Relaxed structures: ScNiSb

In ScNiSb, every Sb atom was replaced by P or Bi. Each began in the structure of ScNiSb, and the atoms and the lattice relaxed within its symmetry.

ScNiP (F-43m), relaxed in PBEsol (Quantum ESPRESSO):
{"group": "F-43m", "cell": {"a": 5.613}, "sites": [["Ni", "4d", 0.25, 0.25, 0.75], ["P", "4a", 0, 0, 0], ["Sc", "4b", 0, 0, 0.5]]}

ScNiP (F-43m), relaxed in PBEsol+U (VASP):
{"group": "F-43m", "cell": {"a": 5.569}, "sites": [["Ni", "4d", 0.25, 0.25, 0.75], ["P", "4a", 0, 0, 0], ["Sc", "4b", 0, 0, 0.5]]}

ScNiBi (F-43m), relaxed in PBEsol+U (VASP):
{"group": "F-43m", "cell": {"a": 6.119}, "sites": [["Bi", "4a", 0, 0, 0], ["Ni", "4d", 0.25, 0.25, 0.75], ["Sc", "4b", 0, 0, 0.5]]}

ScNiBi (F-43m), held on the lattice of ScNiSb, spin-polarized, relaxed in PBEsol (Quantum ESPRESSO):
{"group": "F-43m", "cell": {"a": 6.034}, "sites": [["Bi", "4a", 0, 0, 0], ["Ni", "4d", 0.25, 0.25, 0.75], ["Sc", "4b", 0, 0, 0.5]]}

ScNiBi (F-43m), held on the lattice of ScNiSb, spin-polarized, relaxed in PBEsol+U (VASP):
{"group": "F-43m", "cell": {"a": 5.992}, "sites": [["Bi", "4a", 0, 0, 0], ["Ni", "4d", 0.25, 0.25, 0.75], ["Sc", "4b", 0, 0, 0.5]]}
